Relaxed structures: NbH2

A uniaxial stress strained NbH2 along [001]. Positive strain is tensile. The atoms and the rest of the lattice relaxed, so that the only stress is the imposed one.

NbH2 (Fm-3m), -2.4% uniaxial strain along [001], relaxed in PBEsol:
{"group": "I4/mmm", "cell": {"a": 3.221, "c": 4.41}, "sites": [["H", "4d", 0, 0.5, 0.25], ["Nb", "2a", 0, 0, 0]]}

NbH2 (Fm-3m), -2.4% uniaxial strain along [001], relaxed in r2SCAN:
{"group": "I4/mmm", "cell": {"a": 3.241, "c": 4.438}, "sites": [["H", "4d", 0, 0.5, 0.25], ["Nb", "2a", 0, 0, 0]]}

NbH2 (Fm-3m), -1.2% uniaxial strain along [001], relaxed in PBEsol:
{"group": "I4/mmm", "cell": {"a": 3.208, "c": 4.464}, "sites": [["H", "4d", 0, 0.5, 0.25], ["Nb", "2a", 0, 0, 0]]}

NbH2 (Fm-3m), -1.2% uniaxial strain along [001], relaxed in r2SCAN:
{"group": "I4/mmm", "cell": {"a": 3.228, "c": 4.493}, "sites": [["H", "4d", 0, 0.5, 0.25], ["Nb", "2a", 0, 0, 0]]}

NbH2 (Fm-3m), +1.2% uniaxial strain along [001], relaxed in PBEsol:
{"group": "I4/mmm", "cell": {"a": 3.182, "c": 4.572}, "sites": [["H", "4d", 0, 0.5, 0.25], ["Nb", "2a", 0, 0, 0]]}

NbH2 (Fm-3m), +1.2% uniaxial strain along [001], relaxed in r2SCAN:
{"group": "I4/mmm", "cell": {"a": 3.203, "c": 4.602}, "sites": [["H", "4d", 0, 0.5, 0.25], ["Nb", "2a", 0, 0, 0]]}

NbH2 (Fm-3m), +2.4% uniaxial strain along [001], relaxed in PBEsol:
{"group": "I4/mmm", "cell": {"a": 3.17, "c": 4.627}, "sites": [["H", "4d", 0, 0.5, 0.25], ["Nb", "2a", 0, 0, 0]]}

NbH2 (Fm-3m), +2.4% uniaxial strain along [001], relaxed in r2SCAN:
{"group": "I4/mmm", "cell": {"a": 3.19, "c": 4.656}, "sites": [["H", "4d", 0, 0.5, 0.25], ["Nb", "2a", 0, 0, 0]]}

NbH2 (Fm-3m), +2.4% uniaxial strain along [001], other dimensions held, relaxed in PBEsol:
{"group": "I4/mmm", "cell": {"a": 3.195, "c": 4.627}, "sites": [["H", "4d", 0, 0.5, 0.25], ["Nb", "2a", 0, 0, 0]]}

NbH2 (Fm-3m), +2.4% uniaxial strain along [001], other dimensions held, relaxed in r2SCAN:
{"group": "I4/mmm", "cell": {"a": 3.215, "c": 4.656}, "sites": [["H", "4d", 0, 0.5, 0.25], ["Nb", "2a", 0, 0, 0]]}
